Relaxed structures: In5Cl9

Hydrostatic pressure was applied to In5Cl9. The atoms and the lattice relaxed at each pressure.

In5Cl9 (R-3c), at 1.5 GPa, relaxed in PBEsol (VASP):
{"group": "R-3c", "cell": {"a": 11.993, "c": 16.769}, "sites": [["Cl", "18e", 0, 0.1613, 0.25], ["Cl", "36f", 0.0111, 0.1877, 0.9169], ["In", "12c", 0, 0, 0.1443], ["In", "18e", 0, 0.3223, 0.75]]}

In5Cl9 (R-3c), at 3 GPa, relaxed in PBEsol (VASP):
{"group": "R-3c", "cell": {"a": 11.841, "c": 16.433}, "sites": [["Cl", "18e", 0, 0.1631, 0.25], ["Cl", "36f", 0.0103, 0.189, 0.9186], ["In", "12c", 0, 0, 0.1435], ["In", "18e", 0, 0.3273, 0.75]]}

In5Cl9 (R-3c), at 6 GPa, relaxed in PBEsol (VASP):
{"group": "R-3c", "cell": {"a": 11.624, "c": 15.979}, "sites": [["Cl", "18e", 0, 0.1655, 0.25], ["Cl", "36f", 0.0101, 0.1911, 0.9207], ["In", "12c", 0, 0, 0.1421], ["In", "18e", 0, 0.3288, 0.75]]}
